CsKGeBr4 (I4mm)

CsKGeBr4 was built from Cs2GeBr4 (I4/mmm) by replacing 50% of the Cs by K in an ordered pattern.

How was it computed?
Structure relaxed by r2SCAN in our DFT code. Also run on that structure: G0W0@r2SCAN (VASP). Relaxed separately: PBEsol (our DFT code).

Computing times, on virtual CPUs of a shared AMD EPYC server
Method | k-points | One run
r2SCAN (our DFT code) | 5×5×5 | 38 s on 1 CPU
PBEsol (our DFT code) | 5×5×5 | 27 s on 1 CPU
r2SCAN+D3(BJ) (our DFT code) | 5×5×5 | 20 s on 1 CPU
r2SCAN-L (VASP) | 5×5×5 | not given
HSE06 (VASP) | 3×3×3 | not given
G0W0@r2SCAN (VASP) | 4×4×4 | not given
evGW@r2SCAN (VASP) | 2×2×2 | not given
One run is the wall time to compute the 7-atom cell from scratch, at fixed geometry with those k-points, plus any analysis of its bands, orbitals and charges, which differs between methods.

A machine-learned potential finds that this structure, once disturbed, distorts and gains at least 8 meV per atom. The G0W0@r2SCAN gap is rough, as its basis and k-mesh aren't fully converged. The formation energy's elemental references include the Br2 molecule.

What does the calculation predict?
Band gap (eV): r2SCAN gives 1.40, G0W0@r2SCAN gives 2.23, PBEsol gives 1.07
Formation energy (eV/atom): r2SCAN gives −1.513, PBEsol gives −1.402
Volume per atom (Å³): r2SCAN gives 37.22, PBEsol gives 35.84
Harmonic-mean electron mass (m_e): r2SCAN gives 0.201, PBEsol gives 0.174
Harmonic-mean hole mass (m_e): r2SCAN gives 0.17, PBEsol gives 0.14

In r2SCAN the gap is direct; the valence edge is mainly Br p and Ge s; the conduction edge is mainly Ge p. evGW@r2SCAN tends to overestimate gaps. The self-consistent evGW@r2SCAN in the program VASP gives a band gap of 2.52 eV.

What is known of its stability?
At 0 K, r2SCAN finds it unstable, with imaginary vibration at the zone centre (down to 51i cm⁻¹).

Where are the atoms?
The crystal is tetragonal (I4mm). Its primitive cell in extended XYZ format, in Å:
7
Lattice="0 -5.4702 0 -5.4702 0 0 2.7351 -2.7351 -8.7072" pbc="T T T"
Ge 0 -5.47 -0.086
Br 0 -2.735 -0.11
Br -2.735 -5.47 -0.11
Br -2.735 -2.735 -5.73
Br 0 -5.47 -2.725
K -2.735 -2.735 -2.416
Cs 0 -5.47 -6.238